Mg3Cu2O4Cl2 (I4/mmm)

This crystal was built from Ca3Cu2O4Cl2 (I4/mmm) by replacing Ca by Mg.

How was it computed?
r2SCAN+D3(BJ): meta-GGA DFT (VASP), gave the structure

Computing times, on virtual CPUs of a shared Intel Xeon server
Method | k-points | One run
r2SCAN+D3(BJ) (VASP) | 8×8×8 | 3.8 min on 6 CPUs
One run is the wall time to compute the 11-atom cell from scratch, at fixed geometry with those k-points, plus any analysis of its bands, orbitals and charges, which differs between methods.

A machine-learned potential finds that this structure, once disturbed, distorts and gains at least 147 meV per atom. The density of states is a broadened average over interpolated bands, and can be 20% or more from the value at the Fermi level itself.

What does the calculation predict?
Formation energy (eV/atom): r2SCAN+D3(BJ) gives −1.663
Volume per atom (Å³): r2SCAN+D3(BJ) gives 12.72
Density of states within 0.4 eV of E_F (states/eV per atom): r2SCAN+D3(BJ) gives 0.14

It has no band gap in r2SCAN+D3(BJ), and the states at the Fermi level are mainly Cu d and O p.

Where are the atoms?
Tetragonal, I4/mmm (No. 139), with a = 3.712 Å, c = 20.308 Å
O 8g (0, 1/2, 0.0709)
Cl 4e (0, 0, 0.3031)
Mg 2a (0, 0, 0), 4e (0, 0, 0.1361)
Cu 4e (0, 0, 0.4348)